Relaxed structures: Sn2Pb2HgSe5

In Sn2Pb2HgSe5, every Se atom was replaced by S or Te. Each began in the structure of Sn2Pb2HgSe5, and the atoms and the lattice relaxed within its symmetry.

Sn2Pb2HgSe5 (Cm), unstable to distortion according to a learned potential, relaxed in PBEsol (VASP):
{"group": "Cm", "cell": {"a": 13.987, "b": 4.204, "c": 10.222, "beta": 117.64}, "sites": [["Hg", "2a", 0.0124, 0, 0.0127], ["Pb", "2a", 0.3053, 0.5, 0.1995], ["Pb", "2a", 0.4008, 0, 0.6054], ["Se", "2a", 0.0003, 0, 0.498], ["Se", "2a", 0.0925, 0.5, 0.9063], ["Se", "2a", 0.2018, 0, 0.3025], ["Se", "2a", 0.2815, 0.5, 0.6909], ["Se", "2a", 0.4022, 0, 0.0761], ["Sn", "2a", 0.1031, 0.5, 0.402], ["Sn", "2a", 0.2002, 0, 0.8065]]}

Sn2Pb2HgS5 (Cm), unstable to distortion according to a learned potential, relaxed in r2SCAN (VASP):
{"group": "Cm", "cell": {"a": 13.767, "b": 4.079, "c": 10.025, "beta": 117.09}, "sites": [["Hg", "2a", 0.0176, 0, 0.0188], ["Pb", "2a", 0.3059, 0.5, 0.2017], ["Pb", "2a", 0.4079, 0, 0.612], ["S", "2a", 0.0913, 0.5, 0.9107], ["S", "2a", 0.2038, 0, 0.307], ["S", "2a", 0.2725, 0.5, 0.6811], ["S", "2a", 0.3952, 0, 0.0613], ["S", "2a", 0.4945, 0.5, 0.493], ["Sn", "2a", 0.1064, 0.5, 0.4058], ["Sn", "2a", 0.2049, 0, 0.8087]]}

Sn2Pb2HgTe5 (Cm), relaxed in r2SCAN (VASP):
{"group": "Cm", "cell": {"a": 15.057, "b": 4.505, "c": 10.969, "beta": 117.14}, "sites": [["Hg", "2a", 0.0258, 0, 0.0269], ["Pb", "2a", 0.3071, 0.5, 0.199], ["Pb", "2a", 0.404, 0, 0.6073], ["Sn", "2a", 0.1054, 0.5, 0.4062], ["Sn", "2a", 0.2026, 0, 0.809], ["Te", "2a", 0.089, 0.5, 0.9004], ["Te", "2a", 0.1997, 0, 0.3039], ["Te", "2a", 0.2774, 0.5, 0.6857], ["Te", "2a", 0.3959, 0, 0.0709], ["Te", "2a", 0.4931, 0.5, 0.4906]]}

Sn2Pb2HgS5 (Cm), held on the lattice of Sn2Pb2HgSe5, relaxed in PBEsol (VASP):
{"group": "Cm", "cell": {"a": 13.996, "b": 4.201, "c": 10.223, "beta": 117.65}, "sites": [["Hg", "2a", 0.0522, 0, 0.0316], ["Pb", "2a", 0.3126, 0.5, 0.1949], ["Pb", "2a", 0.4056, 0, 0.6044], ["S", "2a", 0.0811, 0.5, 0.9041], ["S", "2a", 0.1916, 0, 0.3095], ["S", "2a", 0.2704, 0.5, 0.6821], ["S", "2a", 0.3868, 0, 0.0715], ["S", "2a", 0.486, 0.5, 0.4912], ["Sn", "2a", 0.103, 0.5, 0.4041], ["Sn", "2a", 0.2107, 0, 0.8066]]}

Sn2Pb2HgS5 (Cm), held on the lattice of Sn2Pb2HgSe5, relaxed in r2SCAN (VASP):
{"group": "Cm", "cell": {"a": 14.239, "b": 4.238, "c": 10.375, "beta": 117.17}, "sites": [["Hg", "2a", 0.0658, 0, 0.0377], ["Pb", "2a", 0.3142, 0.5, 0.1929], ["Pb", "2a", 0.4078, 0, 0.6033], ["S", "2a", 0.0783, 0.5, 0.9068], ["S", "2a", 0.19, 0, 0.3137], ["S", "2a", 0.2675, 0.5, 0.6794], ["S", "2a", 0.3775, 0, 0.0645], ["S", "2a", 0.4801, 0.5, 0.4872], ["Sn", "2a", 0.1065, 0.5, 0.4084], ["Sn", "2a", 0.2124, 0, 0.806]]}
